Relaxed structures from a DFT study of interstitial C in Y3Al5O12 (Ia-3d)

They can include metastable forms and reference structures, such as a clean host or a free molecule. Learned potentials proposed many of the starting structures, and made any amorphous part.

A periodic cell (Al20CO48Y12, charge +2), relaxed in DD-RSH-CAM:
81
Lattice="6.0052 6.0052 -6.0052 6.0052 6.0052 6.0052 6.0052 -6.0052 -6.0052" pbc="T T T"
O 11.645 0.642 -10.24
Al 10.502 0.103 -9.036
O 13.235 2.4 -8.653
O 9.358 1.288 -8.373
Al 12.05 2.978 -7.49
O 8.34 3.766 -7.433
O 7.805 -0.309 -6.602
O 6.601 -4.206 -6.418
O 12.566 4.27 -6.409
O 11.509 1.775 -6.269
Y 14.969 4.556 -6.051
Al 8.991 -1.476 -6.041
Y 9.026 1.504 -5.983
Al 9.007 4.607 -6.028
Al 17.961 6.001 -5.98
O 6.609 1.828 -5.661
O 10.239 -0.343 -5.45
O 7.778 5.689 -5.407
O 13.762 6.423 -5.443
O 9.561 3.407 -4.892
O 8.393 -2.578 -4.802
O 14.498 2.739 -4.812
Y 6.016 -2.998 -4.533
Al 5.964 3.002 -4.498
Y 11.972 3.199 -4.496
O 11.605 5.488 -4.261
O 6.353 -0.559 -4.233
O 8.656 1.221 -3.632
O 15.357 4.945 -3.624
O 9.352 7.245 -3.621
C 13.12 1.184 -3.538
O 7.188 3.58 -3.38
O 13.201 8.571 -3.357
O 4.708 2.413 -3.35
Al 3.135 -3.044 -3.109
Y 4.542 0.04 -3.117
Al 15.029 3.27 -3.074
Al 8.969 -2.972 -3.018
Al 7.501 0.03 -3.034
Y 10.467 -0.02 -2.951
Al 8.986 3.017 -3.027
Y 7.496 6.007 -3.036
Al 10.482 6.033 -3.026
Y 13.476 6.109 -3.037
O 10.789 2.452 -2.684
O 13.231 3.75 -2.651
O 4.847 -2.478 -2.633
O 9.355 4.813 -2.462
O 8.623 -1.177 -2.42
O 5.612 5.443 -1.856
O 6.358 0.638 -1.842
O 11.624 6.618 -1.821
Y 6.017 2.974 -1.521
Al 12.029 3.028 -1.541
Y 11.813 8.94 -1.465
O 3.5 3.336 -1.259
O 8.41 2.658 -1.246
O 9.554 8.662 -1.241
O 4.146 -0.234 -0.699
O 10.189 0.374 -0.627
O 7.787 6.372 -0.562
O 11.426 4.235 -0.39
Al 5.986 0.062 -0.056
Al 8.99 1.512 -0.052
Y 9.048 4.51 -0.051
Al 5.988 5.947 -0.141
Al 12.021 6.014 -0.032
Al 8.992 7.539 -0.007
Y 2.999 1.557 0.127
O 6.557 4.21 0.29
O 5.385 1.825 0.35
O 11.321 10.208 0.426
O 10.233 6.423 0.553
O 9.65 2.575 1.157
Al 5.966 3.044 1.474
O 6.623 6.086 2.013
O 8.865 4.681 2.266
O 4.74 3.613 2.602
O 8.1 6.951 3.295
Al 7.635 5.09 3.401
O 6.193 5.242 4.327

A periodic cell (Al20CO48Y12, charge +3, atomic moments summing to 0.7 μB), relaxed in r2SCAN:
81
Lattice="6.0052 6.0052 -6.0052 6.0052 6.0052 6.0052 6.0052 -6.0052 -6.0052" pbc="T T T"
O 11.637 0.649 -10.231
Al 9.009 -2.949 -8.969
Al 10.505 0.025 -9.043
O 13.261 2.427 -8.626
O 9.392 1.244 -8.414
Al 12.033 3.009 -7.491
O 8.44 3.453 -7.273
O 7.819 -0.32 -6.654
O 6.582 -4.175 -6.372
O 12.602 4.251 -6.367
O 11.437 1.792 -6.343
Al 9.032 -1.469 -6.028
Y 9.068 1.551 -6.042
Al 9.001 4.544 -5.997
Y 15.024 4.474 -6.007
Al 6.188 -0.02 -5.916
O 6.601 1.793 -5.689
O 10.242 -0.343 -5.381
O 7.77 5.66 -5.428
O 13.828 6.356 -5.376
O 8.379 -2.564 -4.816
O 9.602 3.395 -4.805
O 14.323 2.766 -4.735
Y 5.998 -2.998 -4.491
Al 5.972 2.989 -4.52
Y 11.937 3.141 -4.475
O 6.324 -0.539 -4.183
O 11.665 5.461 -4.162
O 9.339 7.247 -3.679
O 8.65 1.19 -3.634
O 15.377 4.819 -3.621
O 4.758 2.364 -3.396
O 7.201 3.582 -3.394
O 13.243 8.412 -3.37
Al 8.999 -2.978 -3.105
Al 10.406 5.994 -3.098
Al 7.532 -0.004 -2.976
Y 10.507 0.011 -3.009
Al 8.973 2.973 -3.037
Y 7.467 6.001 -3.024
Y 13.576 6.01 -3.047
Y 4.546 -0.023 -2.808
O 4.804 -2.394 -2.623
O 10.802 2.391 -2.645
O 13.211 3.677 -2.598
O 9.356 4.757 -2.452
O 8.675 -1.244 -2.378
O 2.659 1.231 -2.386
O 6.427 0.611 -1.752
O 5.58 5.365 -1.835
O 11.311 6.766 -1.657
Y 5.994 2.988 -1.52
Al 11.994 3.046 -1.494
Y 12.165 9.189 -1.513
O 8.406 2.608 -1.238
O 3.617 3.395 -1.217
O 9.771 8.479 -1.215
C 10.093 7.199 -1.025
O 7.673 6.272 -0.668
O 4.233 -0.342 -0.566
O 10.223 0.354 -0.63
O 11.41 4.33 -0.365
Y 9.006 4.43 -0.121
Al 5.925 5.923 -0.103
Al 6.042 0.038 0.018
Al 11.988 0.046 0.015
Y 2.977 1.54 -0.003
Al 9.018 1.48 -0.014
O 10.026 6.696 0.264
O 5.4 1.781 0.37
O 6.578 4.199 0.357
O 11.4 10.242 0.36
Al 8.216 7.18 0.69
O 9.623 2.647 1.177
Al 6 2.988 1.497
O 6.697 6.679 1.682
O 8.728 4.892 2.281
O 4.803 3.613 2.651
Al 9.053 3.005 2.955
Al 7.572 5.984 3.073
O 6.372 5.441 4.192

A periodic cell (Al20CO48Y12, charge +1, atomic moments summing to 0.6 μB), relaxed in r2SCAN:
81
Lattice="6.0052 6.0052 -6.0052 6.0052 6.0052 6.0052 6.0052 -6.0052 -6.0052" pbc="T T T"
O 11.639 0.638 -10.213
Al 10.512 0.009 -9.013
Al 9.013 2.974 -9.012
O 13.266 2.448 -8.648
O 9.373 1.209 -8.398
Al 12.035 3.005 -7.502
O 8.426 3.39 -7.204
O 7.709 -0.327 -6.674
O 6.592 -4.193 -6.375
O 11.418 1.792 -6.379
O 12.607 4.231 -6.355
Al 8.974 -1.458 -6.089
Al 5.99 -5.971 -5.98
Al 11.982 -0.02 -6.006
Y 8.997 1.523 -6.002
Al 9.004 4.521 -5.97
Y 15.013 4.493 -6.035
Al 6.001 -0.028 -5.833
O 6.595 1.769 -5.651
O 10.181 -0.338 -5.461
O 7.776 5.648 -5.4
O 13.806 6.352 -5.398
O 8.36 -2.578 -4.882
O 14.41 2.644 -4.8
O 9.626 3.387 -4.782
Y 5.991 -2.993 -4.509
Al 5.982 2.994 -4.524
Y 11.995 2.995 -4.507
O 6.427 -0.641 -4.16
O 12.372 0.609 -4.215
O 11.657 5.453 -4.138
O 9.329 7.281 -3.71
O 8.638 1.239 -3.631
O 15.376 4.809 -3.629
O 4.772 2.389 -3.396
O 7.206 3.601 -3.392
O 13.209 8.331 -3.366
Al 9.01 -2.884 -3.2
Al 10.398 6.04 -3.092
Al 7.519 0.043 -2.979
Y 10.501 0.035 -3.014
Al 3.015 3.003 -3.011
Al 8.991 3.014 -3.018
Y 7.48 6.047 -2.973
Y 13.552 5.98 -3.023
Y 4.505 -0.097 -2.895
O 13.238 3.605 -2.652
O 4.788 -2.423 -2.625
O 10.79 2.425 -2.634
O 8.649 -1.178 -2.427
O 2.642 1.201 -2.418
O 9.336 4.817 -2.421
O 6.378 0.61 -1.769
O 5.631 5.406 -1.799
O 11.187 6.938 -1.704
O 9.824 8.887 -1.555
Y 5.992 2.995 -1.531
Al 12.015 3.025 -1.515
Y 12.169 9.227 -1.542
O 3.599 3.391 -1.253
O 8.406 2.597 -1.237
C 10.146 7.692 -1.029
O 4.222 -0.368 -0.55
O 10.217 0.357 -0.603
O 7.754 6.315 -0.505
O 11.427 4.272 -0.412
Al 6.014 0.02 0.014
Y 2.977 1.517 -0.038
Al 9.006 1.479 -0.01
Y 8.964 4.425 -0.014
O 6.616 4.184 0.322
O 5.399 1.777 0.352
Al 8.971 7.244 0.358
O 11.403 10.244 0.373
O 10.199 6.093 0.904
O 9.606 2.613 1.21
Al 6.031 2.985 1.465
O 4.844 3.741 2.485
O 8.544 4.716 2.463
Al 7.493 6.006 3.009
O 6.367 5.464 4.243
